Relaxed structures: Li2O

Biaxial strain was applied to Li2O in the (001) plane. Positive strain is tensile. The atoms and the rest of the lattice relaxed, so that the only stress is the imposed one.

Li2O (Fm-3m), +1.2% biaxial strain in the (001) plane, relaxed in PBE (VASP):
{"group": "I4/mmm", "cell": {"a": 3.311, "c": 4.616}, "sites": [["Li", "4d", 0, 0.5, 0.25], ["O", "2a", 0, 0, 0]]}

Li2O (Fm-3m), +2.4% biaxial strain in the (001) plane, relaxed in PBE (VASP):
{"group": "I4/mmm", "cell": {"a": 3.35, "c": 4.607}, "sites": [["Li", "4d", 0, 0.5, 0.25], ["O", "2a", 0, 0, 0]]}

Li2O (Fm-3m), +3.6% biaxial strain in the (001) plane, relaxed in PBE (VASP):
{"group": "I4/mmm", "cell": {"a": 3.389, "c": 4.599}, "sites": [["Li", "4d", 0, 0.5, 0.25], ["O", "2a", 0, 0, 0]]}

Li2O (Fm-3m), +3.6% biaxial strain in the (001) plane, other dimensions held, relaxed in PBE (VASP):
{"group": "I4/mmm", "cell": {"a": 3.389, "c": 4.627}, "sites": [["Li", "4d", 0, 0.5, 0.25], ["O", "2a", 0, 0, 0]]}
